Relaxed structures: BaSrCa2Zn4Sn4

In BaSrCa2Zn4Sn4, every Sn atom was replaced by Si or Ge. Each began in the structure of BaSrCa2Zn4Sn4, and the atoms and the lattice relaxed within its symmetry.

BaSrCa2Zn4Sn4 (C2/m), relaxed in r2SCAN (VASP):
{"group": "C2/m", "cell": {"a": 19.52, "b": 4.613, "c": 7.977, "beta": 114.11}, "sites": [["Ba", "2d", 0, 0.5, 0.5], ["Ca", "4i", 0.2496, 0.5, 0.7499], ["Sn", "4i", 0.133, 0.5, 0.297], ["Sn", "4i", 0.133, 0, 0.8022], ["Sr", "2a", 0, 0, 0], ["Zn", "4i", 0.1434, 0, 0.4764], ["Zn", "4i", 0.145, 0.5, 0.9783]]}

BaSrCa2Zn4Sn4 (C2/m), relaxed in LDA (SIESTA) (doubtful: it relaxed to a cell whose proportions differ from the given one's by over 8%):
{"group": "C2/m", "cell": {"a": 17.85, "b": 4.63, "c": 7.956, "beta": 116.31}, "sites": [["Ba", "2d", 0, 0.5, 0.5], ["Ca", "4i", 0.2496, 0.5, 0.7531], ["Sn", "4i", 0.1342, 0.5, 0.9711], ["Sn", "4i", 0.1364, 0, 0.4668], ["Sr", "2a", 0, 0, 0], ["Zn", "4i", 0.1507, 0, 0.8186], ["Zn", "4i", 0.1585, 0.5, 0.3263]]}

BaSrCa2Zn4Si4 (C2/m), relaxed in PBEsol (VASP):
{"group": "C2/m", "cell": {"a": 18.77, "b": 4.239, "c": 7.336, "beta": 112.95}, "sites": [["Ba", "2d", 0, 0.5, 0.5], ["Ca", "4i", 0.2495, 0.5, 0.7509], ["Si", "4i", 0.1341, 0.5, 0.2989], ["Si", "4i", 0.1342, 0, 0.8032], ["Sr", "2a", 0, 0, 0], ["Zn", "4i", 0.137, 0, 0.4696], ["Zn", "4i", 0.1378, 0.5, 0.9723]]}

BaSrCa2Zn4Si4 (C2/m), relaxed in LDA (SIESTA):
{"group": "C2/m", "cell": {"a": 18.23, "b": 4.233, "c": 7.322, "beta": 113.62}, "sites": [["Ba", "2d", 0, 0.5, 0.5], ["Ca", "4i", 0.2496, 0.5, 0.7511], ["Si", "4i", 0.1352, 0, 0.8046], ["Si", "4i", 0.1355, 0.5, 0.3002], ["Sr", "2a", 0, 0, 0], ["Zn", "4i", 0.1401, 0, 0.4728], ["Zn", "4i", 0.1406, 0.5, 0.975]]}

BaSrCa2Zn4Ge4 (C2/m), relaxed in PBEsol (VASP):
{"group": "C2/m", "cell": {"a": 18.708, "b": 4.312, "c": 7.455, "beta": 113.44}, "sites": [["Ba", "2d", 0, 0.5, 0.5], ["Ca", "4i", 0.2496, 0.5, 0.7511], ["Ge", "4i", 0.1337, 0, 0.8029], ["Ge", "4i", 0.1341, 0.5, 0.299], ["Sr", "2a", 0, 0, 0], ["Zn", "4i", 0.138, 0, 0.4707], ["Zn", "4i", 0.1389, 0.5, 0.9733]]}

BaSrCa2Zn4Ge4 (C2/m), relaxed in LDA (SIESTA):
{"group": "C2/m", "cell": {"a": 18.171, "b": 4.304, "c": 7.44, "beta": 114.13}, "sites": [["Ba", "2d", 0, 0.5, 0.5], ["Ca", "4i", 0.2496, 0.5, 0.7511], ["Ge", "4i", 0.134, 0, 0.8037], ["Ge", "4i", 0.1347, 0.5, 0.2993], ["Sr", "2a", 0, 0, 0], ["Zn", "4i", 0.1406, 0, 0.4733], ["Zn", "4i", 0.1413, 0.5, 0.9756]]}

BaSrCa2Zn4Ge4 (C2/m), held on the lattice of BaSrCa2Zn4Sn4, relaxed in r2SCAN (VASP):
{"group": "C2/m", "cell": {"a": 19.528, "b": 4.612, "c": 7.977, "beta": 114.09}, "sites": [["Ba", "2d", 0, 0.5, 0.5], ["Ca", "4i", 0.2497, 0.5, 0.7535], ["Ge", "4i", 0.1323, 0, 0.8027], ["Ge", "4i", 0.1338, 0.5, 0.2977], ["Sr", "2a", 0, 0, 0], ["Zn", "4i", 0.1395, 0.5, 0.9752], ["Zn", "4i", 0.1399, 0, 0.4714]]}

BaSrCa2Zn4Ge4 (C2/m), held on the lattice of BaSrCa2Zn4Sn4, relaxed in PBEsol (VASP):
{"group": "C2/m", "cell": {"a": 18.365, "b": 4.658, "c": 7.999, "beta": 115.59}, "sites": [["Ba", "2d", 0, 0.5, 0.5], ["Ca", "4i", 0.2498, 0.5, 0.7472], ["Ge", "4i", 0.1365, 0, 0.4664], ["Ge", "4i", 0.1391, 0.5, 0.9742], ["Sr", "2a", 0, 0, 0], ["Zn", "4i", 0.1488, 0.5, 0.3141], ["Zn", "4i", 0.15, 0, 0.8178]]}

BaSrCa2Zn4Ge4 (C2/m), held on the lattice of BaSrCa2Zn4Sn4, relaxed in LDA (SIESTA) (doubtful: it relaxed to a cell whose proportions differ from the given one's by over 8%):
{"group": "C2/m", "cell": {"a": 17.851, "b": 4.63, "c": 7.956, "beta": 116.31}, "sites": [["Ba", "2d", 0, 0.5, 0.5], ["Ca", "4i", 0.25, 0, 0.2516], ["Ge", "4i", 0.1381, 0, 0.4682], ["Ge", "4i", 0.1393, 0.5, 0.9746], ["Sr", "2a", 0, 0, 0], ["Zn", "4i", 0.1517, 0.5, 0.3173], ["Zn", "4i", 0.1519, 0, 0.8198]]}
